Relaxed structures: Mn3Co4Ga

In Mn3Co4Ga, every Mn atom was replaced by Fe, Ni or Hf. Each began in the structure of Mn3Co4Ga, and the atoms and the lattice relaxed within its symmetry.

Mn3Co4Ga (P4/mmm), spin-polarized, relaxed in PBEsol (VASP):
{"group": "P4/mmm", "cell": {"a": 5.601, "c": 2.842}, "sites": [["Co", "4k", 0.2451, 0.2451, 0.5], ["Ga", "1c", 0.5, 0.5, 0], ["Mn", "1a", 0, 0, 0], ["Mn", "2f", 0, 0.5, 0]]}

Fe3Co4Ga (P4/mmm), spin-polarized, relaxed in PBEsol (VASP):
{"group": "P4/mmm", "cell": {"a": 5.619, "c": 2.817}, "sites": [["Co", "4k", 0.2448, 0.2448, 0.5], ["Fe", "1a", 0, 0, 0], ["Fe", "2f", 0, 0.5, 0], ["Ga", "1c", 0.5, 0.5, 0]]}

Fe3Co4Ga (P4/mmm), spin-polarized, relaxed in r2SCAN (VASP):
{"group": "P4/mmm", "cell": {"a": 5.674, "c": 2.854}, "sites": [["Co", "4k", 0.244, 0.244, 0.5], ["Fe", "1a", 0, 0, 0], ["Fe", "2f", 0, 0.5, 0], ["Ga", "1c", 0.5, 0.5, 0]]}

Ni3Co4Ga (P4/mmm), spin-polarized, relaxed in PBEsol (VASP):
{"group": "P4/mmm", "cell": {"a": 4.874, "c": 3.612}, "sites": [["Co", "4k", 0.2441, 0.2441, 0.5], ["Ga", "1c", 0.5, 0.5, 0], ["Ni", "1a", 0, 0, 0], ["Ni", "2f", 0, 0.5, 0]]}

Ni3Co4Ga (P4/mmm), spin-polarized, relaxed in r2SCAN (VASP):
{"group": "P4/mmm", "cell": {"a": 4.88, "c": 3.719}, "sites": [["Co", "4k", 0.2461, 0.2461, 0.5], ["Ga", "1c", 0.5, 0.5, 0], ["Ni", "1a", 0, 0, 0], ["Ni", "2f", 0, 0.5, 0]]}

Hf3Co4Ga (P4/mmm), spin-polarized, relaxed in r2SCAN (VASP) (doubtful):
{"group": "P4/mmm", "cell": {"a": 6.144, "c": 3.133}, "sites": [["Co", "4k", 0.2551, 0.2551, 0.5], ["Ga", "1c", 0.5, 0.5, 0], ["Hf", "1a", 0, 0, 0], ["Hf", "2f", 0, 0.5, 0]]}
